Crystal record: DyMnAl4 (Pmma)

The starting structure is that of NdCoAl4 (Pmma), with Nd replaced by Dy, and Co replaced by Mn.

VASP relaxed the atoms and the lattice in PBE, with PBE PAW potentials (Al, Mn_pv, Dy_3), a 520 eV cutoff, Gaussian smearing of 0.1 eV and 4×7×4 k-points along the computed cell's own vectors. The spins are collinear and spin–orbit coupling is left out, so no moment has an orbital part. An atom's moment is the part within a sphere round it, so the atoms' moments needn't add up to the cell's. In a test, such moments on V to Ni lay typically 0.2 to 0.4 μB from measured ordered moments. In a test, a search of spin orders like the one below ended with antiparallel spins for three in four known antiferromagnets, and with parallel ones for seven in eight ferromagnets.

Computing times, on virtual CPUs of a shared server
Method | k-points | Work | Runs | Total CPU time
PBE (VASP) | 4×7×4 | 1 cell of 12 atoms, relaxed | 6 | 3.4 h
A total includes any relaxation, mostly from another method's geometry, and further runs for band edges, spin states, other properties or references, whose cells and meshes can differ.

The 4f electrons of Dy are frozen in the core, as in Dy³⁺, so no computed moment includes theirs. By Hund's rules the free ion has 10 μB, from spin and orbit together, and a crystal's field can lower that. The PBE formation energy is against the pure elements, each relaxed by the same method, and has no fitted corrections. In a test on known compounds, such values lay typically 0.05 eV per atom from measured enthalpies, and over 0.18 in one case of ten. It doesn't show whether the crystal is stable against other compounds.

Net spin moment of the 12-atom cell, without the 4f electrons of Dy: PBE gives 2.76 μB
Formation energy: PBE gives −0.357 eV/atom
Volume: PBE gives 17.66 Å³ per atom

In PBE the state given has parallel spins, and no gap or one of under 0.1 eV. Its spins started with sizes of 4 μB on Mn. The crystal was first relaxed from a start with parallel spins, and two other patterns of signs were then tried at that geometry. The first state is the one given. The nearest other had antiparallel spins that cancel, and lay 16 meV per atom of Mn above it. An order that wasn't tried may lie lower. The relaxation kept the symmetry of the atoms and their starting spins. Any distortions of under 0.02 Å were then averaged out.

The crystal is orthorhombic, Pmma (No. 51), with a = 7.741 Å, b = 4.004 Å, c = 6.838 Å. These and the sites are of the conventional cell, and the computed one has 12 atoms.

Element | Site | Position | Spin moment in PBE, without the 4f electrons of Dy (μB)
Al | 2a | 0, 0, 0 | −0.03
Al | 2f | 3/4, 1/2, 0.0415 | 0.00
Al | 4j | 0.0667, 1/2, 0.3101 | −0.01
Mn | 2e | 1/4, 0, 0.1962 | 1.50
Dy | 2e | 1/4, 0, 0.6223 | −0.07